Cubic LiEr4Fe from first principles

The starting structure is that of Tb4CoCd (F-43m), with Tb replaced by Er, Co replaced by Fe, and Cd replaced by Li.

VASP relaxed the atoms and the lattice in PBE, with PBE PAW potentials (Li_sv, Fe_pv, Er_3), a 520 eV cutoff, Gaussian smearing of 0.1 eV and 4×4×4 k-points along the computed cell's own vectors. The spins are collinear and spin–orbit coupling is left out, so no moment has an orbital part. An atom's moment is the part within a sphere round it, so the atoms' moments needn't add up to the cell's.

Computing times, on virtual CPUs of a shared server
Method | k-points | Work | Runs | Total CPU time
PBE (VASP) | 4×4×4 | 1 cell of 24 atoms, relaxed | 4 | 8.5 h
A total includes any relaxation, mostly from another method's geometry, and further runs for band edges, spin states, other properties or references, whose cells and meshes can differ.

The 4f electrons of Er are frozen in the core, as in Er³⁺, so no computed moment includes theirs. By Hund's rules the free ion has 9 μB, from spin and orbit together, and a crystal's field can lower that. The PBE formation energy is against the pure elements, each relaxed by the same method, and has no fitted corrections. In a test on known compounds, such values lay typically 0.05 eV per atom from measured enthalpies, and over 0.18 in one case of ten. It doesn't show whether the crystal is stable against other compounds.

Property | Method and value
Net spin moment of the 24-atom cell, without the 4f electrons of Er | PBE gives 0.01 μB
Formation energy | PBE gives 0.005 eV/atom
Volume | PBE gives 24.76 Å³ per atom

In PBE the state given has no atom with a moment of 0.1 μB or more, and no gap or one of under 0.1 eV. Its spins started with sizes of 3 μB on Fe. The crystal was first relaxed from a start with parallel spins, and two other patterns of signs were then tried at that geometry. Both ended with much the same moments as the first. An order that wasn't tried may lie lower. The relaxation kept the symmetry of the atoms and their starting spins. Any distortions of under 0.02 Å were then averaged out.

The crystal is cubic, F-43m (No. 216), with a = 13.347 Å. These and the sites are of the conventional cell, and the computed one has 24 atoms.

Element | Site | Position | Spin moment in PBE, without the 4f electrons of Er (μB)
Li | 16e | 0.0771, 0.0771, 0.0771 | 0.00
Fe | 16e | 0.1384, 0.1384, 0.6384 | 0.00
Er | 24f | 0, 0, 0.3146 | 0.00
Er | 16e | 0.1582, 0.1582, 0.8418 | 0.00
Er | 24g | 0.0592, 1/4, 1/4 | 0.00